Trigonal CdPbPAs from first principles

This crystal was modelled from CdSnPAs (R3m) by replacing Sn by Pb.

Structure relaxed by r2SCAN in our DFT code. Relaxed separately: PBEsol (VASP).

Computing times, on virtual CPUs of a shared Intel Xeon server
Method | k-points | One run
r2SCAN (our DFT code) | 11×11×11 | 2.7 min on 1 CPU
PBEsol (VASP) | 11×11×11 | not given
OFR2 (VASP) | 11×11×11 | not given
r2SCAN+SOC (our DFT code) | 11×11×11 | 3 min on 2 CPUs
HSE06 (our DFT code) | 9×9×9 | 1.8 min on 8 CPUs
One run is the wall time to compute the 4-atom cell from scratch, at fixed geometry with those k-points, plus any analysis of its bands, orbitals and charges, which differs between methods.

The formation energy's elemental references include orthorhombic P. For the thermal conductivity, force constants were fitted to randomly displaced supercells, with k-meshes of their own, for the phonons' Boltzmann equation with three-phonon, four-phonon and isotope scattering. The crystal is perfect, ordered and at its 0 K volume, and conduction and scattering by electrons are left out. With r2SCAN or PBEsol, half of about 90 measured crystals came within a fifth and nine in ten within a factor of 2, not counting the softest and most anharmonic, for which no value is given. Where a gap was too narrow for Born charges, long-range dipole forces are left out, which in tests changed a value by up to about 10%. A random alloy can conduct several times less than an ordered one, and tens of times less if its masses differ widely. A learned potential lacks long-range dipole forces, and is typically 10 to 25% from DFT.

The crystal is trigonal, R3m (No. 160, hexagonal axes), with a = 4.327 Å, c = 21.095 Å. Its sites are P 3a (0, 0, 0.3562); As 3a (0, 0, 0.8680); Cd 3a (0, 0, 0.9999); Pb 3a (0, 0, 0.4782).

Method | Formation energy (eV/atom) | Volume per atom (Å³) | Mean lattice thermal conductivity at 300 K (W/(m K)) | Bulk modulus (GPa)
r2SCAN | −0.016 | 28.50 | 9.9 | n/a
PBEsol | 0.110 | 27.92 | 8.6 | 51

It has no band gap in r2SCAN, and the states at the Fermi level are mainly P p and As p. It has none in HSE06 either. The machine-learned potential PET-OMAD-S disagrees on the mean lattice thermal conductivity at 300 K, giving 4.7 W/(m K).

At 0 K, r2SCAN finds no imaginary vibration at the zone centre.